Crystal record: PtPdZnGa (P4mm)

PtPdZnGa was built from PtPdAgGa (P4mm) by replacing Ag by Zn.

Method
Our DFT code relaxed the cell in r2SCAN, with our DFT code's soft PAW datasets, plane waves to 500 eV, Gaussian smearing of 0.1 eV. A copy was also relaxed with the hybrid HSEsol (our DFT code), PBEsol (our DFT code) and the machine-learned potential PET-OMAD-S.

Computing times, on virtual CPUs of a shared AMD EPYC server
Method | k-points | One run
r2SCAN (our DFT code) | 13×13×6 | 46 s on 1 CPU
PBEsol (our DFT code) | 13×13×6 | 32 s on 1 CPU
r2SCAN+SOC (our DFT code) | 13×13×6 | 73 s on 1 CPU
HSEsol (our DFT code) | 11×11×5 | 34 s on 4 CPUs
PET-OMAD-S | n/a | under 1 s on 1 CPU
One run is the wall time to compute the 4-atom cell from scratch, at fixed geometry with those k-points, plus any analysis of its bands, orbitals and charges, which differs between methods.

The Fermi velocity is from interpolated bands, which at times puts it 10 to 20% too low. HSEsol tends to make a metal's bands too wide and its moments too large, so a GGA is often nearer to measurement. HSEsol is HSE06's screened hybrid on PBEsol in place of PBE. The density of states is a broadened average over interpolated bands, and can be 20% or more from the value at the Fermi level itself.

Structure
The crystal is tetragonal, P4mm (No. 99), with a = 2.845 Å, c = 7.080 Å. Its sites are Ga 1b (1/2, 1/2, 0.217); Pd 1a (0, 0, 0.975); Zn 1b (1/2, 1/2, 0.721); Pt 1a (0, 0, 0.464).

Stability
At 0 K, PBEsol finds no imaginary vibration at the zone centre.

Properties
Property | r2SCAN | HSEsol | PBEsol | PET-OMAD-S
Formation energy (eV/atom) | −0.588 | n/a | −0.577 | −0.579
Volume per atom (Å³) | 14.32 | 14.00 | 14.13 | 14.11
Bulk modulus (GPa) | 177 | n/a | 183 | 165
Density of states at E_F (states/eV per atom) | 0.26 | 0.22 | 0.27 | n/a
Shear modulus (GPa) | 52 | n/a | 54 | 48
Debye temperature from elasticity (K) | 280 | n/a | 284 | 268
Highest phonon at Γ (cm⁻¹) | n/a | n/a | 215 | 205
Mean Fermi velocity (10⁵ m/s) | 8.8 | 9.3 | 8.5 | n/a

It has no band gap in r2SCAN. It has none in HSEsol either. VdW-DF2 in the program VASP disagrees on the volume per atom, giving 16.48 Å³.